Relaxed structures: MoTlOCl4

A uniaxial stress strained MoTlOCl4 along [001]. Positive strain is tensile. Indices refer to the conventional cell of the ordered crystal (C2). The atoms and the rest of the lattice relaxed, so that the only stress is the imposed one.

MoTlOCl4 (C2), spin-polarized, relaxed in rev-vdW-DF2 (VASP):
{"group": "C2", "cell": {"a": 11.877, "b": 4.011, "c": 7.395, "beta": 109.66}, "sites": [["Cl", "4c", 0.1412, 0.5166, 0.3448], ["Cl", "4c", 0.1516, 0.5159, 0.8011], ["Mo", "2b", 0, 0.4228, 0.5], ["O", "2b", 0, 0.996, 0.5], ["Tl", "2a", 0, 0.0025, 0]]}

MoTlOCl4 (C2), +1% uniaxial strain along [001], spin-polarized, relaxed in r2SCAN+rVV10 (VASP):
{"group": "C2", "cell": {"a": 11.775, "b": 4.014, "c": 7.415, "beta": 110.03}, "sites": [["Cl", "4c", 0.1409, 0.5174, 0.3447], ["Cl", "4c", 0.1532, 0.5153, 0.8011], ["Mo", "2b", 0, 0.4203, 0.5], ["O", "2b", 0, 0.9977, 0.5], ["Tl", "2a", 0, 0.0031, 0]]}

MoTlOCl4 (C2), +1% uniaxial strain along [001], spin-polarized, relaxed in rev-vdW-DF2 (VASP):
{"group": "C2", "cell": {"a": 11.863, "b": 4.0, "c": 7.469, "beta": 110.06}, "sites": [["Cl", "4c", 0.1407, 0.5165, 0.346], ["Cl", "4c", 0.1525, 0.5158, 0.8], ["Mo", "2b", 0, 0.4236, 0.5], ["O", "2b", 0, 0.9956, 0.5], ["Tl", "2a", 0, 0.0028, 0]]}

MoTlOCl4 (C2), +2% uniaxial strain along [001], spin-polarized, relaxed in r2SCAN+rVV10 (VASP):
{"group": "C2", "cell": {"a": 11.761, "b": 4.003, "c": 7.489, "beta": 110.45}, "sites": [["Cl", "4c", 0.1404, 0.5172, 0.3458], ["Cl", "4c", 0.1542, 0.5151, 0.8], ["Mo", "2b", 0, 0.4211, 0.5], ["O", "2b", 0, 0.9972, 0.5], ["Tl", "2a", 0, 0.0035, 0]]}

MoTlOCl4 (C2), +2% uniaxial strain along [001], spin-polarized, relaxed in rev-vdW-DF2 (VASP):
{"group": "C2", "cell": {"a": 11.849, "b": 3.989, "c": 7.543, "beta": 110.45}, "sites": [["Cl", "4c", 0.1403, 0.5163, 0.347], ["Cl", "4c", 0.1534, 0.5156, 0.7988], ["Mo", "2b", 0, 0.4245, 0.5], ["O", "2b", 0, 0.9949, 0.5], ["Tl", "2a", 0, 0.0031, 0]]}

MoTlOCl4 (C2), +3% uniaxial strain along [001], spin-polarized, relaxed in r2SCAN+rVV10 (VASP):
{"group": "C2", "cell": {"a": 11.744, "b": 3.993, "c": 7.562, "beta": 110.88}, "sites": [["Cl", "4c", 0.1399, 0.5171, 0.3468], ["Cl", "4c", 0.1554, 0.515, 0.7989], ["Mo", "2b", 0, 0.4216, 0.5], ["O", "2b", 0, 0.9966, 0.5], ["Tl", "2a", 0, 0.004, 0]]}

MoTlOCl4 (C2), +3% uniaxial strain along [001], spin-polarized, relaxed in rev-vdW-DF2 (VASP):
{"group": "C2", "cell": {"a": 11.834, "b": 3.981, "c": 7.617, "beta": 110.89}, "sites": [["Cl", "4c", 0.1398, 0.5161, 0.3479], ["Cl", "4c", 0.1545, 0.5155, 0.7976], ["Mo", "2b", 0, 0.4251, 0.5], ["O", "2b", 0, 0.9947, 0.5], ["Tl", "2a", 0, 0.0034, 0]]}

MoTlOCl4 (C2), +3% uniaxial strain along [001], other dimensions held, spin-polarized, relaxed in r2SCAN+rVV10 (VASP):
{"group": "C2", "cell": {"a": 11.828, "b": 4.027, "c": 7.562, "beta": 110.19}, "sites": [["Cl", "4c", 0.1394, 0.5177, 0.3462], ["Cl", "4c", 0.1528, 0.5148, 0.7965], ["Mo", "2b", 0, 0.4196, 0.5], ["O", "2b", 0, 0.9988, 0.5], ["Tl", "2a", 0, 0.003, 0]]}

MoTlOCl4 (C2), +3% uniaxial strain along [001], other dimensions held, spin-polarized, relaxed in rev-vdW-DF2 (VASP):
{"group": "C2", "cell": {"a": 11.918, "b": 4.01, "c": 7.617, "beta": 110.2}, "sites": [["Cl", "4c", 0.1392, 0.5168, 0.3474], ["Cl", "4c", 0.152, 0.5153, 0.7953], ["Mo", "2b", 0, 0.4232, 0.5], ["O", "2b", 0, 0.9966, 0.5], ["Tl", "2a", 0, 0.0024, 0]]}
